Relaxed structures: NaLaO2

Films of NaLaO2 with (11-20) faces were cut to different thicknesses. Each has the bulk's composition, and bare surfaces. Indices refer to the conventional cell of the ordered crystal (R-3m). The in-plane lattice was held at the bulk's, and all atoms relaxed.

The (11-20) surface of NaLaO2 (R-3m), 5.5 Å film, relaxed in PBEsol (GPAW):
12
Lattice="5.9151 -0.0009 0 -2.2494 5.9053 0 0 0 16.645" pbc="T T F"
La 2.958 0 6.556
O 1.193 1.37 6.688
O 2.472 4.534 6.688
Na -1.125 2.953 6.813
Na 0 0 8.323
O 3.761 1.367 8.323
La 1.833 2.952 8.323
O -0.096 4.537 8.323
Na -1.125 2.953 9.832
O 1.193 1.37 9.957
O 2.472 4.534 9.957
La 2.958 0 10.089

The (11-20) surface of NaLaO2 (R-3m), 7.3 Å film, relaxed in PBEsol (GPAW):
16
Lattice="5.9151 -0.0009 0 -2.2494 5.9053 0 0 0 18.4675" pbc="T T F"
La 2.958 0 6.549
O 1.135 1.404 6.764
O 2.531 4.501 6.764
Na -1.125 2.953 6.868
Na 0 0 8.189
O 3.732 1.376 8.157
La 1.833 2.952 8.248
O -0.066 4.529 8.157
La 2.958 0 10.22
O 1.058 1.576 10.311
Na -1.125 2.953 10.278
O 2.607 4.328 10.311
Na 0 0 11.6
O 3.655 1.548 11.703
O 0.01 4.356 11.703
La 1.833 2.952 11.918
